Crystal record: CdSn3S4 (P4/mmm)

CdSn3S4 was built from CdSn3Se4 (P4/mmm) by replacing Se by S.

We optimised the atoms and lattice with plane-wave r2SCAN in our DFT code, keeping the symmetry. For comparison we relaxed it with the hybrid HSE06 (our DFT code), PBEsol (our DFT code) and the machine-learned potential PET-OMat-S.

Computing times, on virtual CPUs of a shared Intel Xeon server
Method | k-points | One run
r2SCAN (our DFT code) | 10×10×4 | 85 s on 1 CPU
PBEsol (our DFT code) | 10×10×4 | 68 s on 1 CPU
TM (VASP) | 10×10×4 | not given
r2SCAN+SOC (our DFT code) | 10×10×4 | 98 s on 2 CPUs
HSE06 (our DFT code) | 10×10×4 | 82 s on 8 CPUs
PET-OMat-S | n/a | under 1 s on 1 CPU
One run is the wall time to compute the 8-atom cell from scratch, at fixed geometry with those k-points, plus any analysis of its bands, orbitals and charges, which differs between methods.

A machine-learned potential finds that this structure, once disturbed, distorts and gains at least 22 meV per atom. The formation energy's elemental references include the S8 molecule.

Property | r2SCAN | HSE06 | PBEsol | PET-OMat-S
Formation energy (eV/atom) | −0.476 | −0.407 | −0.474 | −0.429
Volume per atom (Å³) | 23.55 | 23.60 | 22.73 | 24.01
Bulk modulus (GPa) | n/a | 58 | 63 | 55
Shear modulus (GPa) | n/a | 29 | 29 | 24
Debye temperature from elasticity (K) | n/a | 270 | 270 | 247
Highest TO phonon at Γ (cm⁻¹) | 241 | 245 | 237 | 230

It has no band gap in r2SCAN. It has none in HSE06 either.

At 0 K, r2SCAN finds it unstable, with imaginary vibration at the zone centre (down to 86i cm⁻¹), though PBEsol finds no imaginary vibration at the zone centre.

The crystal is tetragonal (P4/mmm). Its primitive cell in extended XYZ format, in Å:
8
Lattice="4.0668 0 0 0 0 -4.0668 0 11.3936 0" pbc="T T T"
S 2.033 0 -2.033
S 2.033 5.697 -2.033
S 0 2.693 0
S 0 8.701 0
Cd 0 0 0
Sn 0 5.697 0
Sn 2.033 2.752 -2.033
Sn 2.033 8.641 -2.033

Cd has 6 S at 2.69 to 2.88 Å; Sn has 6 S at 2.75 to 3.00 Å.